Relaxed structures: HfTiGe2

Films of HfTiGe2 with (010) faces were cut to different thicknesses. Each has the bulk's composition, and bare surfaces. Indices refer to the conventional cell of the ordered crystal (Amm2). The in-plane lattice was held at the bulk's, and all atoms relaxed.

HfTiGe2 (Amm2), relaxed in PBE (VASP):
{"group": "Amm2", "cell": {"a": 7.534, "b": 3.842, "c": 4.874}, "sites": [["Ge", "4c", 0.2382, 0, 0.5516], ["Hf", "2b", 0.5, 0, 0.0273], ["Ti", "2a", 0, 0, 0.0726]]}

The (010) surface of HfTiGe2 (Amm2), 3.8 Å film, relaxed in PBE (VASP):
8
Lattice="4.8708 0 0 0 7.5384 0 0 0 14.9198" pbc="T T F"
Ge 4.674 1.887 6.286
Ge 4.674 5.651 6.286
Hf 2.664 3.769 6.425
Ti 1.611 0 6.631
Ti 4.047 0 8.289
Hf 0.228 3.769 8.495
Ge 2.239 1.887 8.634
Ge 2.239 5.651 8.634

The (010) surface of HfTiGe2 (Amm2), 5.8 Å film, relaxed in PBE (VASP):
12
Lattice="4.8708 0 0 0 7.5384 0 0 0 16.8396" pbc="T T F"
Ge 4.545 1.804 6.318
Ge 4.545 5.734 6.318
Hf 2.684 3.769 6.465
Ti 1.563 0 6.859
Ti 4.307 0 8.42
Ge 2.437 1.935 8.42
Hf 0.147 3.769 8.42
Ge 2.437 5.604 8.42
Ti 1.563 0 9.981
Hf 2.684 3.769 10.375
Ge 4.545 1.804 10.522
Ge 4.545 5.734 10.522

The (010) surface of HfTiGe2 (Amm2), 7.7 Å film, relaxed in PBE (VASP):
16
Lattice="4.8708 0 0 0 7.5384 0 0 0 18.7595" pbc="T T F"
Ge 4.35 1.67 6.341
Ge 4.35 5.868 6.341
Hf 2.624 3.769 6.382
Ti 1.593 0 6.75
Hf 0.16 3.769 8.314
Ge 2.437 1.909 8.369
Ge 2.437 5.63 8.369
Ti 4.425 0 8.63
Ti 1.99 0 10.129
Ge 0.002 1.909 10.391
Hf 2.595 3.769 10.446
Ge 0.002 5.63 10.391
Ti 4.029 0 12.009
Ge 1.914 1.67 12.418
Hf 0.188 3.769 12.377
Ge 1.914 5.868 12.418
